Relaxed structures: RuIr3Si2

The amount of Ni in RuIr3Si2 was varied, by putting it in place of one Si atom (10-fold site) in cells of 48, 24 and 12 atoms. In each cell the atoms and the lattice relaxed.

Ni substituting for Si (10-fold site) in RuIr3Si2 (Pmc21), 6.25% Ni, relaxed in r2SCAN:
48
Lattice="0 7.5644 -5.2797 0 -7.5715 -5.2901 -7.9808 -0.0036 -5.2849" pbc="T T T"
Si -7.978 4.93 -12.257
Si -6.005 1.075 -11.803
Ir -5.994 -1.365 -11.54
Ir -5.971 -4.148 -10.8
Ir -6 3.42 -10.795
Ru -7.927 -7.27 -10.571
Ru -4.045 0.298 -10.566
Ir -7.971 -2.457 -9.802
Ir -3.987 -2.473 -9.836
Si -3.985 2.588 -9.651
Si -3.985 -4.955 -9.584
Si -5.982 -1.084 -9.155
Si -1.995 -1.068 -9.22
Si -5.989 6.484 -9.15
Ir -1.995 1.346 -8.959
Ir -5.978 -6.218 -8.898
Ir -5.993 1.35 -8.893
Ir -5.97 -3.43 -8.154
Ir -1.995 -3.42 -8.163
Ir -1.995 4.129 -8.172
Ir -6.001 4.138 -8.149
Ru -3.982 -0.374 -7.922
Ru -0.009 -0.374 -7.922
Ru -7.972 -0.35 -7.914
Ru -3.999 7.218 -7.909
Ir -3.994 -5.119 -7.154
Ir -3.983 2.454 -7.194
Ir -0.008 2.454 -7.194
Ir -7.977 2.449 -7.149
Si -3.993 4.934 -6.972
Si -3.978 -2.635 -6.949
Si -0.012 -2.635 -6.949
Si -1.995 1.068 -6.558
Si -5.966 1.078 -6.518
Ni -1.995 -6.443 -6.369
Ir -5.977 -1.362 -6.255
Ir -1.995 6.197 -6.297
Ir -1.995 -1.356 -6.222
Ir -1.995 -4.079 -5.513
Ir -1.995 3.417 -5.514
Ru -3.978 0.353 -5.286
Ru -0.012 0.353 -5.286
Ir -4.001 -2.453 -4.517
Ir -0.003 5.099 -4.546
Si -0.006 -4.976 -4.371
Si -0.005 2.617 -4.294
Si -1.995 -1.051 -3.83
Ir -1.995 1.392 -3.564

Ni substituting for Si (10-fold site) in RuIr3Si2 (Pmc21), 6.25% Ni, relaxed in PBEsol:
48
Lattice="0 7.5545 -5.2518 0 -7.5579 -5.2569 -7.9692 -0.0017 -5.2543" pbc="T T T"
Si -5.994 1.081 -11.716
Ir -5.982 -1.36 -11.475
Ir -5.967 -4.122 -10.739
Ir -5.987 3.434 -10.736
Ru -7.918 -7.262 -10.505
Ru -4.035 0.295 -10.502
Ir -3.984 -2.461 -9.772
Ir -7.962 -2.443 -9.745
Si -3.979 2.588 -9.605
Si -3.981 -4.947 -9.549
Si -5.978 -1.082 -9.082
Si -1.992 -1.072 -9.134
Si -5.976 6.474 -9.08
Ir -1.992 1.346 -8.905
Ir -5.969 -6.204 -8.846
Ir -5.985 1.352 -8.843
Ir -5.966 -3.437 -8.109
Ir -1.992 -3.431 -8.117
Ir -5.987 4.119 -8.106
Ir -1.992 4.112 -8.127
Ru -3.98 -0.358 -7.876
Ru -0.005 -0.358 -7.876
Ru -3.985 7.225 -7.86
Ir -3.986 -5.114 -7.114
Ir -7.967 2.442 -7.111
Ir -3.977 2.447 -7.144
Ir -0.008 2.447 -7.144
Si -3.976 -2.625 -6.928
Si -0.009 -2.625 -6.928
Si -3.985 4.934 -6.947
Si 0.001 4.934 -6.947
Si -5.959 1.083 -6.462
Si -1.992 1.074 -6.497
Ni -1.992 -6.436 -6.334
Ir -1.992 6.193 -6.254
Ir -5.971 -1.358 -6.22
Ir -1.992 -1.356 -6.198
Ir -1.992 -4.069 -5.484
Ir -1.992 3.435 -5.488
Ru -3.973 0.338 -5.255
Ru -0.012 0.338 -5.255
Ir -3.991 -2.441 -4.491
Ir -0.001 5.097 -4.515
Si -0.006 -4.966 -4.353
Si -0.003 2.611 -4.293
Si -1.992 -1.053 -3.8
Ir -1.992 1.394 -3.56
Ru 0.001 -0.33 -2.608

Ni substituting for Si (10-fold site) in RuIr3Si2 (Pmc21), 6.25% Ni, relaxed in HSE06:
48
Lattice="0 7.5455 -5.2372 0 -7.5554 -5.2515 -7.9525 -0.0049 -5.2443" pbc="T T T"
Si -7.949 4.925 -12.176
Si -5.981 1.066 -11.704
Ir -5.975 -1.37 -11.456
Ir -5.948 -4.128 -10.724
Ir -5.98 3.422 -10.717
Ru -7.899 -7.263 -10.487
Ru -4.03 0.287 -10.48
Ir -3.972 -2.465 -9.755
Ir -7.942 -2.459 -9.72
Si -3.973 2.568 -9.588
Si -3.972 -4.952 -9.522
Si -5.958 -1.081 -9.078
Si -1.988 -1.059 -9.149
Si -5.97 6.47 -9.071
Ir -1.988 1.352 -8.89
Ir -5.956 -6.201 -8.836
Ir -5.973 1.349 -8.829
Ir -5.946 -3.435 -8.098
Ir -1.988 -3.426 -8.108
Ir -5.982 4.115 -8.091
Ir -1.988 4.102 -8.112
Ru -7.933 -0.351 -7.856
Ru -3.966 -0.366 -7.854
Ru -0.01 -0.366 -7.854
Ru -3.995 7.199 -7.849
Ir -3.979 -5.112 -7.093
Ir -7.95 2.439 -7.086
Ir -3.971 2.447 -7.126
Ir -0.006 2.447 -7.126
Si -3.962 -2.623 -6.907
Si -0.014 -2.623 -6.907
Si -3.98 4.93 -6.932
Si -5.948 1.07 -6.46
Si -1.988 1.059 -6.498
Ni -1.988 -6.421 -6.308
Ir -1.988 6.177 -6.258
Ir -5.954 -1.365 -6.212
Ir -1.988 -1.361 -6.177
Ir -1.988 -4.06 -5.473
Ir -1.988 3.422 -5.471
Ru -3.965 0.344 -5.239
Ru -0.011 0.344 -5.239
Ir -3.987 -2.454 -4.476
Ir -0.004 5.09 -4.504
Si -0.003 -4.978 -4.351
Si -0.004 2.603 -4.271
Si -1.988 -1.048 -3.789
Ir -1.988 1.395 -3.534

Ni substituting for Si (10-fold site) in RuIr3Si2 (Pmc21), 12.5% Ni, relaxed in r2SCAN:
24
Lattice="3.9975 0.0065 5.2628 -3.9975 0.0065 5.2628 0 -7.5707 -0.0095" pbc="T T T"
Ir 0.011 -2.449 0.751
Si -0.024 -4.973 0.909
Ru -0.003 -0.351 2.65
Ir -0.012 -5.116 3.374
Si 0.011 -2.635 3.579
Si -1.999 -6.499 4.002
Ni 1.999 -6.431 4.171
Ir -1.999 -1.371 4.303
Ir 1.999 -1.353 4.271
Ir 1.999 -4.061 5.011
Ir -1.999 -4.143 5.05
Ru -3.939 -7.255 5.257
Ru -0.058 -7.255 5.257
Ir -0.011 -2.442 6.014
Si 0.024 -4.967 6.171
Si 1.999 -1.061 6.647
Si -1.999 -1.039 6.701
Ir 1.999 -6.202 6.875
Ir -1.999 -6.16 6.957
Ir -1.999 -3.427 7.647
Ir 1.999 -3.417 7.669
Ru 0.003 -0.345 7.913
Ir 0.012 -5.11 8.636
Si -0.011 -2.628 8.842

Ni substituting for Si (10-fold site) in RuIr3Si2 (Pmc21), 12.5% Ni, relaxed in PBEsol:
24
Lattice="3.9916 0.0019 5.2364 -3.9916 0.0019 5.2364 0 -7.5531 -0.0028" pbc="T T T"
Ir 0.01 -2.438 0.752
Si -0.026 -4.963 0.895
Ru 0.009 -0.339 2.642
Ir -0.009 -5.112 3.363
Si 0.011 -2.628 3.548
Si -1.996 -6.477 4.013
Ni 1.996 -6.428 4.151
Ir -1.996 -1.372 4.272
Ir 1.996 -1.353 4.259
Ir -1.996 -4.12 5.022
Ir 1.996 -4.053 4.985
Ru -3.938 -7.253 5.239
Ru -0.054 -7.253 5.239
Ir -0.01 -2.437 5.988
Si 0.026 -4.961 6.132
Si 1.996 -1.072 6.645
Si -1.996 -1.047 6.676
Ir 1.996 -6.197 6.85
Ir -1.996 -6.144 6.914
Ir -1.996 -3.437 7.61
Ir 1.996 -3.435 7.628
Ru -0.009 -0.337 7.878
Ir 0.009 -5.11 8.599
Si -0.011 -2.626 8.785

Ni substituting for Si (10-fold site) in RuIr3Si2 (Pmc21), 12.5% Ni, relaxed in HSE06:
24
Lattice="3.9797 0.0135 5.2305 -3.9797 0.0135 5.2305 0 -7.551 -0.0195" pbc="T T T"
Ir 0.014 -2.439 0.75
Si -0.024 -4.964 0.889
Ru -0.017 -0.345 2.634
Ir -0.009 -5.105 3.362
Si 0.014 -2.618 3.545
Si -1.99 -6.491 3.96
Ni 1.99 -6.4 4.147
Ir 1.99 -1.35 4.229
Ir -1.99 -1.369 4.277
Ir -1.99 -4.116 5.014
Ir 1.99 -4.024 4.974
Ru -3.916 -7.234 5.216
Ru -0.064 -7.234 5.216
Ir -0.014 -2.426 5.98
Si 0.024 -4.951 6.12
Si 1.99 -1.044 6.598
Si -1.99 -1.018 6.668
Ir 1.99 -6.171 6.817
Ir -1.99 -6.129 6.908
Ir -1.99 -3.421 7.59
Ir 1.99 -3.406 7.618
Ru 0.017 -0.332 7.865
Ir 0.009 -5.091 8.593
Si -0.014 -2.604 8.776

Ni substituting for Si (10-fold site) in RuIr3Si2 (Pmc21), 25% Ni, relaxed in r2SCAN:
12
Lattice="4.0073 0 0 0 -0.0206 5.2184 0 -7.5821 0.0297" pbc="T T T"
Ru 0 -7.337 0.047
Si 0 -5.027 0.84
Ir 0 -2.44 0.772
Si 2.004 -1.045 1.449
Ir 2.004 -6.172 1.636
Ir 2.004 -3.462 2.381
Ru 0 -0.352 2.677
Ir 0 -5.131 3.345
Si 0 -2.67 3.541
Ni 2.004 -6.477 4.145
Ir 2.004 -1.4 4.27
Ir 2.004 -4.099 4.996

Ni substituting for Si (10-fold site) in RuIr3Si2 (Pmc21), 25% Ni, relaxed in PBEsol:
12
Lattice="3.9969 0 0 0 -0.028 5.203 0 -7.558 0.0404" pbc="T T T"
Ru 0 -7.317 0.065
Si 0 -5.003 0.841
Ir 0 -2.427 0.778
Si 1.998 -1.05 1.463
Ir 1.998 -6.154 1.632
Ir 1.998 -3.468 2.375
Ru 0 -0.338 2.681
Ir 0 -5.124 3.345
Si 0 -2.664 3.525
Ni 1.998 -6.471 4.131
Ir 1.998 -1.402 4.261
Ir 1.998 -4.09 4.98

Ni substituting for Si (10-fold site) in RuIr3Si2 (Pmc21), 25% Ni, relaxed in HSE06:
12
Lattice="3.9951 0 0 0 -0.0146 5.1849 0 -7.5542 0.0208" pbc="T T T"
Ru 0 -7.315 0.032
Si 0 -5.021 0.826
Ir 0 -2.428 0.764
Si 1.998 -1.042 1.441
Ir 1.998 -6.149 1.625
Ir 1.998 -3.457 2.358
Ru 0 -0.35 2.648
Ir 0 -5.106 3.327
Si 0 -2.647 3.501
Ni 1.998 -6.436 4.137
Ir 1.998 -1.393 4.234
Ir 1.998 -4.065 4.962
